Hexagonal Eu2Ni12SiP6 from first principles

The starting structure is that of Er2Ni12P7 (P-6), with Er replaced by Eu, and the P on one of its sites replaced by Si.

VASP relaxed the atoms and the lattice in PBE+U, with PBE PAW potentials (Si, P, Ni_pv, Eu), a 520 eV cutoff, Gaussian smearing of 0.1 eV, U = 6 eV on Eu f and 4×4×7 k-points along the computed cell's own vectors. The spins are collinear and spin–orbit coupling is left out, so no moment has an orbital part. An atom's moment is the part within a sphere round it, so the atoms' moments needn't add up to the cell's. In a test, a search of spin orders like the one below ended with antiparallel spins for three in four known antiferromagnets, and with parallel ones for seven in eight ferromagnets.

Computing times, on virtual CPUs of a shared server
Method | k-points | Work | Runs | Total CPU time
PBE+U (VASP) | 4×4×7 | 1 cell of 21 atoms, relaxed | 7 | 55 h
A total includes any relaxation, mostly from another method's geometry, and further runs for band edges, spin states, other properties or references, whose cells and meshes can differ.

The PBE+U formation energy is against the pure elements, each relaxed by the same method, and has no fitted corrections. In a test on known compounds, such values lay typically 0.05 eV per atom from measured enthalpies, and over 0.18 in one case of ten. It doesn't show whether the crystal is stable against other compounds.

Property | Method and value
Net spin moment of the 21-atom cell | PBE+U gives 0.02 μB
Formation energy | PBE+U gives −0.668 eV/atom
Volume | PBE+U gives 12.78 Å³ per atom

In PBE+U the state given has antiparallel spins that cancel, and no gap or one of under 0.1 eV. Its spins started with sizes of 7 μB on Eu. The crystal was first relaxed from a start with the spin of Eu opposed to those of the 3d metals, and two other patterns of signs were then tried at that geometry. The lower lay 3 meV per atom of Eu below the first state, so it was relaxed in its turn and is the one given. The first had parallel spins, with a net moment of 14.32 μB for this cell. So small a difference leaves the true order open. The relaxation kept the symmetry of the atoms and their starting spins. Any distortions of under 0.02 Å were then averaged out.

The crystal is hexagonal, P-6 (No. 174), with a = 9.143 Å, c = 3.708 Å. These and the sites are of the conventional cell, and the computed one has 21 atoms.

Element | Site | Position | Spin moment in PBE+U (μB)
Si | 1f | 2/3, 1/3, 1/2 | 0.00
P | 3k | 0.0707, 0.6278, 1/2 | −0.01
P | 3j | 0.2677, 0.0381, 0 | 0.01
Ni | 3k | 0.0977, 0.3906, 1/2 | 0.01
Ni | 3k | 0.3874, 0.2095, 1/2 | 0.00
Ni | 3j | 0.2407, 0.2873, 0 | 0.00
Ni | 3j | 0.5491, 0.1261, 0 | 0.00
Eu | 1b | 0, 0, 1/2 | −6.64
Eu | 1c | 1/3, 2/3, 0 | 6.63